LaInAl2N4 (I-4)

LaInAl2N4 was derived from YInAl2N4 (I-4; itself made from InAlN2 by substitution) by replacing Y by La.

Method
VASP relaxed the cell in r2SCAN, with PBE PAW potentials (N, Al, In_d, La), a 520 eV cutoff, Gaussian smearing of 0.02 eV. That geometry also served for the hybrid HSE06 (VASP). A copy was also relaxed with PBEsol (VASP).

Computing times, on virtual CPUs of a shared Intel Xeon server
Method | k-points | One run
r2SCAN (VASP) | 8×8×8 | 5.2 min on 2 CPUs
PBEsol (VASP) | 8×8×8 | 3.4 min on 1 CPU
MS1 (VASP) | 8×8×8 | 3.1 min on 4 CPUs
HSE06 (VASP) | 4×4×4 | 4.6 min on 16 CPUs
DD-r2SCANH (VASP) | 4×4×4 | 5 min on 16 CPUs
One run is the wall time to compute the 8-atom cell from scratch, at fixed geometry with those k-points, plus any analysis of its bands, orbitals and charges, which differs between methods. One run of DD-r2SCANH (VASP) leaves out the run for its permittivity.

The thermal expansion is from quasi-harmonic theory to first order, for the perfect crystal. Against 85 measured crystals, PBEsol's mean coefficient was typically 8% off in insulators and 12% in metals, mostly too low, and one time in ten a quarter off or more. The phonons were computed in supercells, with k-meshes of their own.

Structure
The crystal is tetragonal (I-4). Its primitive cell in fractional coordinates:
a, b, c = 5.605, 5.605, 5.605 Å; α, β, γ = 126.44°, 126.44°, 79.17°
N 0.6826 0.0994 0.0499
N 0.0494 0.6326 0.9501
N 0.3674 0.3174 0.4168
N 0.9006 0.9506 0.5832
Al 0.75 0.25 0.5
Al 0 0 0
La 0.5 0.5 0
In 0.25 0.75 0.5

Stability
At 0 K, r2SCAN finds no imaginary vibration at the zone centre.

Properties
Property | Method and value
Band gap (eV) | r2SCAN gives 1.34, HSE06 gives 2.10, PBEsol gives 0.89
Formation energy (eV/atom) | r2SCAN gives −1.123, PBEsol gives −0.982
Volume per atom (Å³) | r2SCAN gives 13.78, PBEsol gives 13.67
Mean linear thermal expansion coefficient at 300 K (10⁻⁶/K) | PBEsol gives 0.64

In r2SCAN the gap is indirect; the valence edge is mainly N p; the conduction edge is mainly N s and In s.